Crystal record: K2SBr3Cl3 (Fmm2)

K2SBr3Cl3 was built from K2SCl6 (Fm-3m) by replacing 50% of the Cl by Br in an ordered pattern.

Method
We optimised the atoms and lattice with plane-wave HSE06 in VASP, keeping the symmetry. For comparison we relaxed it with r2SCAN (VASP) and the machine-learned potential PET-MAD-S 1.6+D3(BJ).

Computing times, on virtual CPUs of a shared Intel Xeon server
Method | k-points | One run
HSE06 (VASP) | 3×3×3 | not given
r2SCAN (VASP) | 4×4×4 | not given
MS0 (VASP) | 4×4×4 | not given
TPSS (Quantum ESPRESSO) | 4×4×4 | 9.7 min on 2 CPUs
DD-r2SCANH (VASP) | 2×2×2 | not given
PET-MAD-S 1.6+D3(BJ) | n/a | under 1 s on 1 CPU
One run is the wall time to compute the 9-atom cell from scratch, at fixed geometry with those k-points, plus any analysis of its bands, orbitals and charges, which differs between methods. One run of DD-r2SCANH (VASP) leaves out the run for its permittivity. Semilocal runs correct the energies, forces and stresses of HSE06 (VASP) for a coarse k-mesh, and a single run's time leaves them out.

The formation energy's elemental references include the Br2 molecule and the S8 molecule. The HSE06 k-mesh is coarse, which can put its gap about 0.05 eV off.

Structure
data_K2SBr3Cl3
_symmetry_space_group_name_H-M 'Fmm2'
_symmetry_Int_Tables_number 42
_cell_length_a 10.091
_cell_length_b 10.216
_cell_length_c 10.205
_cell_angle_alpha 90
_cell_angle_beta 90
_cell_angle_gamma 90
loop_
_atom_site_label
_atom_site_fract_x
_atom_site_fract_y
_atom_site_fract_z
S1 0 0 0.0021
Br1 0 0.242 0.0016
Br2 0 0 0.7606
Cl1 0 0 0.2283
Cl2 0.2278 0 0.0025
K1 0.25 0.25 0.2503

Properties
Property | HSE06 | r2SCAN | PET-MAD-S 1.6+D3(BJ)
Band gap (eV) | 2.40 | 1.76 | n/a
Formation energy (eV/atom) | −0.894 | −1.077 | −1.196
Volume per atom (Å³) | 29.22 | 28.22 | 27.18
Harmonic-mean electron mass (m_e) | 0.456 | 0.429 | n/a
Harmonic-mean hole mass (m_e) | 1.43 | n/a | n/a

In HSE06 the gap is indirect. The hybrid DD-r2SCANH in the program VASP disagrees on the band gap, giving 3.17 eV. Local-orbital PBEsol+D3(BJ) in the program SIESTA disagrees on the band gap, giving 1.10 eV.

Stability
At 0 K, PBEsol in the program VASP finds a vibration that is very soft or unstable. Its HSE06 energy of mixing from K2SCl6 and K2SBr6 in the Fm-3m structure is +5 meV/atom.